Relaxed structures: Fe3CoPd4Ni4

Biaxial strain was applied to Fe3CoPd4Ni4 in the (001) plane. Positive strain is tensile. Indices refer to the conventional cell of the ordered crystal (Pmm2). On the tetragonal axes of the simpler crystal in which Ni and Pd aren't told apart, (001) is of the type {001}. The atoms and the rest of the lattice relaxed, so that the only stress is the imposed one.

Fe3CoPd4Ni4 (Pmm2), spin-polarized, relaxed in r2SCAN:
{"group": "Pmm2", "cell": {"a": 3.653, "b": 3.664, "c": 11.233}, "sites": [["Co", "1d", 0.5, 0.5, 0.9963], ["Fe", "1a", 0, 0, 0.3329], ["Fe", "1a", 0, 0, 0.6702], ["Fe", "1a", 0, 0, 0.9963], ["Ni", "1b", 0, 0.5, 0.1581], ["Ni", "1c", 0.5, 0, 0.5096], ["Ni", "1c", 0.5, 0, 0.8322], ["Ni", "1d", 0.5, 0.5, 0.6686], ["Pd", "1b", 0, 0.5, 0.5094], ["Pd", "1b", 0, 0.5, 0.8313], ["Pd", "1c", 0.5, 0, 0.1598], ["Pd", "1d", 0.5, 0.5, 0.3353]]}

Fe3CoPd4Ni4 (Pmm2), -1.6% biaxial strain in the (001) plane, spin-polarized, relaxed in PBEsol:
{"group": "Pmm2", "cell": {"a": 3.565, "b": 3.574, "c": 11.284}, "sites": [["Co", "1d", 0.5, 0.5, 0.9963], ["Fe", "1a", 0, 0, 0.3324], ["Fe", "1a", 0, 0, 0.6705], ["Fe", "1a", 0, 0, 0.9963], ["Ni", "1b", 0, 0.5, 0.1576], ["Ni", "1c", 0.5, 0, 0.5093], ["Ni", "1c", 0.5, 0, 0.8337], ["Ni", "1d", 0.5, 0.5, 0.6691], ["Pd", "1b", 0, 0.5, 0.5086], ["Pd", "1b", 0, 0.5, 0.8326], ["Pd", "1c", 0.5, 0, 0.159], ["Pd", "1d", 0.5, 0.5, 0.3346]]}

Fe3CoPd4Ni4 (Pmm2), -0.8% biaxial strain in the (001) plane, spin-polarized, relaxed in PBEsol:
{"group": "Pmm2", "cell": {"a": 3.594, "b": 3.603, "c": 11.188}, "sites": [["Co", "1d", 0.5, 0.5, 0.9963], ["Fe", "1a", 0, 0, 0.3326], ["Fe", "1a", 0, 0, 0.6704], ["Fe", "1a", 0, 0, 0.9963], ["Ni", "1b", 0, 0.5, 0.1578], ["Ni", "1c", 0.5, 0, 0.5091], ["Ni", "1c", 0.5, 0, 0.8335], ["Ni", "1d", 0.5, 0.5, 0.669], ["Pd", "1b", 0, 0.5, 0.5086], ["Pd", "1b", 0, 0.5, 0.8326], ["Pd", "1c", 0.5, 0, 0.1591], ["Pd", "1d", 0.5, 0.5, 0.3346]]}

Fe3CoPd4Ni4 (Pmm2), +0.8% biaxial strain in the (001) plane, spin-polarized, relaxed in PBEsol:
{"group": "Pmm2", "cell": {"a": 3.652, "b": 3.661, "c": 10.999}, "sites": [["Co", "1d", 0.5, 0.5, 0.9964], ["Fe", "1a", 0, 0, 0.333], ["Fe", "1a", 0, 0, 0.6702], ["Fe", "1a", 0, 0, 0.9964], ["Ni", "1b", 0, 0.5, 0.1577], ["Ni", "1c", 0.5, 0, 0.5092], ["Ni", "1c", 0.5, 0, 0.8334], ["Ni", "1d", 0.5, 0.5, 0.669], ["Pd", "1b", 0, 0.5, 0.5088], ["Pd", "1b", 0, 0.5, 0.8325], ["Pd", "1c", 0.5, 0, 0.1589], ["Pd", "1d", 0.5, 0.5, 0.3346]]}

Fe3CoPd4Ni4 (Pmm2), +1.6% biaxial strain in the (001) plane, spin-polarized, relaxed in PBEsol:
{"group": "Pmm2", "cell": {"a": 3.681, "b": 3.69, "c": 10.897}, "sites": [["Co", "1d", 0.5, 0.5, 0.9963], ["Fe", "1a", 0, 0, 0.3331], ["Fe", "1a", 0, 0, 0.6702], ["Fe", "1a", 0, 0, 0.9963], ["Ni", "1b", 0, 0.5, 0.1574], ["Ni", "1c", 0.5, 0, 0.5093], ["Ni", "1c", 0.5, 0, 0.8334], ["Ni", "1d", 0.5, 0.5, 0.6691], ["Pd", "1b", 0, 0.5, 0.5089], ["Pd", "1b", 0, 0.5, 0.8325], ["Pd", "1c", 0.5, 0, 0.1588], ["Pd", "1d", 0.5, 0.5, 0.3346]]}

Fe3CoPd4Ni4 (Pmm2), +1.6% biaxial strain in the (001) plane, spin-polarized, relaxed in r2SCAN:
{"group": "Pmm2", "cell": {"a": 3.711, "b": 3.722, "c": 11.029}, "sites": [["Co", "1d", 0.5, 0.5, 0.9964], ["Fe", "1a", 0, 0, 0.3333], ["Fe", "1a", 0, 0, 0.6699], ["Fe", "1a", 0, 0, 0.9964], ["Ni", "1b", 0, 0.5, 0.1584], ["Ni", "1c", 0.5, 0, 0.5096], ["Ni", "1c", 0.5, 0, 0.8316], ["Ni", "1d", 0.5, 0.5, 0.6685], ["Pd", "1b", 0, 0.5, 0.5095], ["Pd", "1b", 0, 0.5, 0.8311], ["Pd", "1c", 0.5, 0, 0.1599], ["Pd", "1d", 0.5, 0.5, 0.3354]]}

Fe3CoPd4Ni4 (Pmm2), +1.6% biaxial strain in the (001) plane, other dimensions held, spin-polarized, relaxed in PBEsol:
{"group": "Pmm2", "cell": {"a": 3.681, "b": 3.69, "c": 11.095}, "sites": [["Co", "1d", 0.5, 0.5, 0.9963], ["Fe", "1a", 0, 0, 0.333], ["Fe", "1a", 0, 0, 0.6702], ["Fe", "1a", 0, 0, 0.9963], ["Ni", "1b", 0, 0.5, 0.1574], ["Ni", "1c", 0.5, 0, 0.5094], ["Ni", "1c", 0.5, 0, 0.8335], ["Ni", "1d", 0.5, 0.5, 0.669], ["Pd", "1b", 0, 0.5, 0.5089], ["Pd", "1b", 0, 0.5, 0.8325], ["Pd", "1c", 0.5, 0, 0.1589], ["Pd", "1d", 0.5, 0.5, 0.3347]]}
